Relaxed structures: NaScAs2O7

In NaScAs2O7, every Sc atom was replaced by Y, In or Lu. Each began in the structure of NaScAs2O7, and the atoms and the lattice relaxed within its symmetry.

NaScAs2O7 (C2), relaxed in r2SCAN (our DFT code):
{"group": "C2", "cell": {"a": 6.96, "b": 8.74, "c": 4.827, "beta": 101.97}, "sites": [["As", "4c", 0.2141, 0.7169, 0.4141], ["Na", "2a", 0, 0.0007, 0], ["O", "2b", 0, 0.7933, 0.5], ["O", "4c", 0.1231, 0.2057, 0.2807], ["O", "4c", 0.1682, 0.5483, 0.2539], ["O", "4c", 0.2385, 0.3536, 0.8041], ["Sc", "2a", 0, 0.3858, 0]]}

NaScAs2O7 (C2), relaxed in mBEEF (VASP):
{"group": "C2", "cell": {"a": 6.995, "b": 8.835, "c": 4.86, "beta": 102.4}, "sites": [["As", "4c", 0.2126, 0.7165, 0.4112], ["Na", "2a", 0, 0.0056, 0], ["O", "2b", 0, 0.7906, 0.5], ["O", "4c", 0.1232, 0.2063, 0.2832], ["O", "4c", 0.1689, 0.5487, 0.2524], ["O", "4c", 0.2422, 0.3528, 0.8066], ["Sc", "2a", 0, 0.3841, 0]]}

NaScAs2O7 (C2), relaxed in WC (SIESTA):
{"group": "C2", "cell": {"a": 6.984, "b": 8.795, "c": 4.824, "beta": 101.58}, "sites": [["As", "4c", 0.2188, 0.7156, 0.4154], ["Na", "2a", 0, 0.9973, 0], ["O", "2b", 0, 0.7989, 0.5], ["O", "4c", 0.1163, 0.2047, 0.273], ["O", "4c", 0.1754, 0.5443, 0.2506], ["O", "4c", 0.2355, 0.3579, 0.8039], ["Sc", "2a", 0, 0.3875, 0]]}

NaYAs2O7 (C2), relaxed in PBEsol (our DFT code):
{"group": "C2", "cell": {"a": 7.125, "b": 9.172, "c": 4.963, "beta": 102.17}, "sites": [["As", "4c", 0.2128, 0.7158, 0.4144], ["Na", "2a", 0, 0.003, 0], ["O", "2b", 0, 0.7837, 0.5], ["O", "4c", 0.1268, 0.2047, 0.2859], ["O", "4c", 0.1773, 0.555, 0.2526], ["O", "4c", 0.246, 0.3515, 0.7934], ["Y", "2a", 0, 0.3882, 0]]}

NaYAs2O7 (C2), relaxed in mBEEF (VASP):
{"group": "C2", "cell": {"a": 7.168, "b": 9.168, "c": 4.995, "beta": 102.32}, "sites": [["As", "4c", 0.211, 0.7163, 0.4147], ["Na", "2a", 0, 0.0011, 0], ["O", "2b", 0, 0.7826, 0.5], ["O", "4c", 0.13, 0.2041, 0.2875], ["O", "4c", 0.1753, 0.5566, 0.2522], ["O", "4c", 0.2468, 0.3517, 0.7909], ["Y", "2a", 0, 0.3876, 0]]}

NaYAs2O7 (C2), relaxed in WC (SIESTA):
{"group": "C2", "cell": {"a": 7.142, "b": 9.207, "c": 4.969, "beta": 102.01}, "sites": [["As", "4c", 0.2166, 0.7148, 0.4153], ["Na", "2a", 0, 0.0006, 0], ["O", "2b", 0, 0.7875, 0.5], ["O", "4c", 0.1217, 0.2028, 0.2802], ["O", "4c", 0.1841, 0.5527, 0.2481], ["O", "4c", 0.2433, 0.3554, 0.7903], ["Y", "2a", 0, 0.3892, 0]]}

NaInAs2O7 (C2), relaxed in PBEsol (our DFT code):
{"group": "C2", "cell": {"a": 6.987, "b": 8.876, "c": 4.831, "beta": 101.51}, "sites": [["As", "4c", 0.2177, 0.7154, 0.4125], ["In", "2a", 0, 0.3873, 0], ["Na", "2a", 0, 0.0021, 0], ["O", "2b", 0, 0.7847, 0.5], ["O", "4c", 0.1215, 0.2032, 0.2796], ["O", "4c", 0.189, 0.5488, 0.2463], ["O", "4c", 0.2422, 0.3598, 0.7957]]}

NaInAs2O7 (C2), relaxed in mBEEF (VASP):
{"group": "C2", "cell": {"a": 6.999, "b": 8.906, "c": 4.863, "beta": 102.06}, "sites": [["As", "4c", 0.2147, 0.7158, 0.4102], ["In", "2a", 0, 0.3845, 0], ["Na", "2a", 0, 0.0061, 0], ["O", "2b", 0, 0.7838, 0.5], ["O", "4c", 0.1234, 0.2038, 0.2835], ["O", "4c", 0.184, 0.5501, 0.2465], ["O", "4c", 0.2449, 0.3574, 0.7993]]}

NaInAs2O7 (C2), relaxed in WC (SIESTA):
{"group": "C2", "cell": {"a": 7.008, "b": 8.938, "c": 4.846, "beta": 101.05}, "sites": [["As", "4c", 0.2227, 0.7138, 0.4138], ["In", "2a", 0, 0.3886, 0], ["Na", "2a", 0, 0.9988, 0], ["O", "2b", 0, 0.7862, 0.5], ["O", "4c", 0.1168, 0.2002, 0.2736], ["O", "4c", 0.201, 0.5473, 0.2382], ["O", "4c", 0.2388, 0.3662, 0.7852]]}

NaLuAs2O7 (C2), relaxed in PBEsol (our DFT code):
{"group": "C2", "cell": {"a": 7.077, "b": 9.044, "c": 4.922, "beta": 102.12}, "sites": [["As", "4c", 0.2134, 0.716, 0.414], ["Lu", "2a", 0, 0.3876, 0], ["Na", "2a", 0, 0.0023, 0], ["O", "2b", 0, 0.7869, 0.5], ["O", "4c", 0.1249, 0.2052, 0.2842], ["O", "4c", 0.1753, 0.5524, 0.2532], ["O", "4c", 0.2441, 0.3523, 0.7977]]}

NaLuAs2O7 (C2), relaxed in mBEEF (VASP):
{"group": "C2", "cell": {"a": 7.106, "b": 9.026, "c": 4.943, "beta": 102.14}, "sites": [["As", "4c", 0.2127, 0.7163, 0.4147], ["Lu", "2a", 0, 0.388, 0], ["Na", "2a", 0, 0.0012, 0], ["O", "2b", 0, 0.7843, 0.5], ["O", "4c", 0.1274, 0.2047, 0.2848], ["O", "4c", 0.1758, 0.5536, 0.252], ["O", "4c", 0.2447, 0.353, 0.7944]]}

NaLuAs2O7 (C2), relaxed in WC (SIESTA):
{"group": "C2", "cell": {"a": 7.092, "b": 9.083, "c": 4.929, "beta": 101.92}, "sites": [["As", "4c", 0.2176, 0.7149, 0.4149], ["Lu", "2a", 0, 0.3889, 0], ["Na", "2a", 0, 0.0002, 0], ["O", "2b", 0, 0.7897, 0.5], ["O", "4c", 0.1193, 0.2035, 0.2786], ["O", "4c", 0.184, 0.5499, 0.2483], ["O", "4c", 0.2418, 0.3567, 0.7944]]}

NaLuAs2O7 (C2), held on the lattice of NaScAs2O7, relaxed in r2SCAN (our DFT code):
{"group": "C2", "cell": {"a": 6.96, "b": 8.74, "c": 4.827, "beta": 101.97}, "sites": [["As", "4c", 0.2199, 0.7154, 0.4184], ["Lu", "2a", 0, 0.3904, 0], ["Na", "2a", 0, 0.9985, 0], ["O", "2b", 0, 0.7779, 0.5], ["O", "4c", 0.1222, 0.1996, 0.2755], ["O", "4c", 0.1943, 0.5528, 0.2399], ["O", "4c", 0.239, 0.3631, 0.7783]]}

NaLuAs2O7 (C2), held on the lattice of NaScAs2O7, relaxed in PBEsol (our DFT code):
{"group": "C2", "cell": {"a": 6.959, "b": 8.757, "c": 4.827, "beta": 101.96}, "sites": [["As", "4c", 0.2208, 0.7152, 0.4182], ["Lu", "2a", 0, 0.3906, 0], ["Na", "2a", 0, 0.9977, 0], ["O", "2b", 0, 0.7805, 0.5], ["O", "4c", 0.1199, 0.1997, 0.2742], ["O", "4c", 0.1943, 0.5515, 0.24], ["O", "4c", 0.2387, 0.3635, 0.7802]]}

NaLuAs2O7 (C2), held on the lattice of NaScAs2O7, relaxed in mBEEF (VASP):
{"group": "C2", "cell": {"a": 7.005, "b": 8.828, "c": 4.858, "beta": 102.35}, "sites": [["As", "4c", 0.2158, 0.7159, 0.4144], ["Lu", "2a", 0, 0.387, 0], ["Na", "2a", 0, 0.003, 0], ["O", "2b", 0, 0.7814, 0.5], ["O", "4c", 0.1235, 0.2006, 0.2809], ["O", "4c", 0.1865, 0.5523, 0.2426], ["O", "4c", 0.2437, 0.3598, 0.7883]]}

NaLuAs2O7 (C2), held on the lattice of NaScAs2O7, relaxed in WC (SIESTA):
{"group": "C2", "cell": {"a": 6.985, "b": 8.794, "c": 4.824, "beta": 101.58}, "sites": [["As", "4c", 0.2251, 0.7137, 0.4202], ["Lu", "2a", 0, 0.392, 0], ["Na", "2a", 0, 0.9926, 0], ["O", "2b", 0, 0.784, 0.5], ["O", "4c", 0.1154, 0.1973, 0.2669], ["O", "4c", 0.2019, 0.5502, 0.2323], ["O", "4c", 0.2338, 0.3689, 0.7705]]}
